Relaxed structures: SrZn2Sb2

One point defect at a time was put into SrZn2Sb2: Sr-on-Zn antisite; Sr vacancy; Sb vacancy. The perfect cell has 30 atoms. Its lattice was held, and the atoms relaxed.

A neutral Sr-on-Zn antisite in SrZn2Sb2 (P-3m1), 30-atom cell, relaxed in PBEsol (VASP):
{"group": "P31m", "cell": {"a": 7.761, "c": 15.217}, "sites": [["Sb", "1a", 0, 0, 0.1399], ["Sb", "1a", 0, 0, 0.6174], ["Sb", "2b", "1/3", "2/3", 0.1354], ["Sb", "2b", "1/3", "2/3", 0.6327], ["Sb", "3c", 0, 0.3329, 0.3641], ["Sb", "3c", 0, 0.3685, 0.8699], ["Sr", "1a", 0, 0, 0.8123], ["Sr", "3c", 0, 0.6597, 0.4968], ["Sr", "3c", 0, 0.6748, 0.006], ["Zn", "1a", 0, 0, 0.3219], ["Zn", "2b", "1/3", "2/3", 0.3165], ["Zn", "2b", "1/3", "2/3", 0.8138], ["Zn", "3c", 0, 0.3353, 0.1836], ["Zn", "3c", 0, 0.3368, 0.6836]]}

A neutral Sr vacancy in SrZn2Sb2 (P-3m1), 30-atom cell, relaxed in PBEsol (VASP):
{"group": "P-31m", "cell": {"a": 7.761, "c": 15.217}, "sites": [["Sb", "6k", 0, 0.3203, 0.1315], ["Sb", "6k", 0, 0.3322, 0.6356], ["Sr", "1b", 0, 0, 0.5], ["Sr", "2c", "1/3", "2/3", 0], ["Sr", "2d", "1/3", "2/3", 0.5], ["Zn", "6k", 0, 0.3354, 0.3106], ["Zn", "6k", 0, 0.3462, 0.8202]]}

A neutral Sb vacancy in SrZn2Sb2 (P-3m1), 30-atom cell, relaxed in PBEsol (VASP):
{"group": "P31m", "cell": {"a": 7.761, "c": 15.217}, "sites": [["Sb", "1a", 0, 0, 0.3644], ["Sb", "2b", "1/3", "2/3", 0.3602], ["Sb", "2b", "1/3", "2/3", 0.8579], ["Sb", "3c", 0, 0.669, 0.1294], ["Sb", "3c", 0, 0.6858, 0.6397], ["Sr", "3c", 0, 0.3383, 0.9937], ["Sr", "3c", 0, 0.3386, 0.5013], ["Zn", "1a", 0, 0, 0.1824], ["Zn", "1a", 0, 0, 0.7519], ["Zn", "2b", "1/3", "2/3", 0.1768], ["Zn", "2b", "1/3", "2/3", 0.6773], ["Zn", "3c", 0, 0.6686, 0.3146], ["Zn", "3c", 0, 0.6878, 0.8186]]}
